Relaxed structures: RuNiAl3

Films of RuNiAl3 with (110) faces were cut to different thicknesses. Each has the bulk's composition, and bare surfaces. The in-plane lattice was held at the bulk's, and all atoms relaxed.

The (110) surface of RuNiAl3 (I4mm), 4.4 Å film, relaxed in PBE (GPAW):
10
Lattice="7.3591 -0.0014 0 -1.2966 4.173 0 0 0 15.1824" pbc="T T F"
Al 4.063 1.262 6.412
Al 1.981 2.904 6.41
Ru 1.445 0.449 6.52
Al -0.635 2.091 6.549
Ni 4.621 3.724 6.678
Ni 5.27 1.637 8.504
Al 0.014 0.004 8.633
Ru 0.797 2.536 8.662
Al 2.63 0.817 8.772
Al 3.415 3.349 8.771

The (110) surface of RuNiAl3 (I4mm), 6.5 Å film, relaxed in PBE (GPAW):
15
Lattice="7.3591 -0.0014 0 -1.2966 4.173 0 0 0 17.3647" pbc="T T F"
Al 4.086 1.27 6.409
Al 1.974 2.901 6.356
Ru 1.401 0.435 6.538
Al 6.691 2.079 6.557
Ni 4.684 3.743 6.69
Al 0.037 0.011 8.682
Al 2.608 0.81 8.682
Ni 5.252 1.632 8.682
Ru 0.799 2.536 8.682
Al 3.427 3.353 8.682
Ni 4.684 3.743 10.675
Ru 1.401 0.435 10.826
Al 6.691 2.079 10.808
Al 4.086 1.27 10.956
Al 1.974 2.901 11.009

The (110) surface of RuNiAl3 (I4mm), 8.7 Å film, relaxed in PBE (GPAW):
20
Lattice="7.3591 -0.0014 0 -1.2966 4.173 0 0 0 19.5471" pbc="T T F"
Al 4.096 1.273 6.404
Al 1.977 2.902 6.373
Ru 1.389 0.432 6.536
Al 6.684 2.077 6.547
Ni 4.684 3.743 6.673
Al 2.607 0.81 8.649
Al 0.017 0.005 8.683
Ni 5.279 1.64 8.715
Ru 0.767 2.526 8.697
Al 3.46 3.363 8.681
Ru 1.416 0.44 10.85
Ni 4.631 3.727 10.832
Al 4.109 1.277 10.866
Al -0.631 2.092 10.864
Al 1.959 2.897 10.898
Ni 5.332 1.657 12.874
Ru 0.741 2.518 13.011
Al 6.035 4.163 13
Al 3.448 3.359 13.143
Al 2.625 0.816 13.174
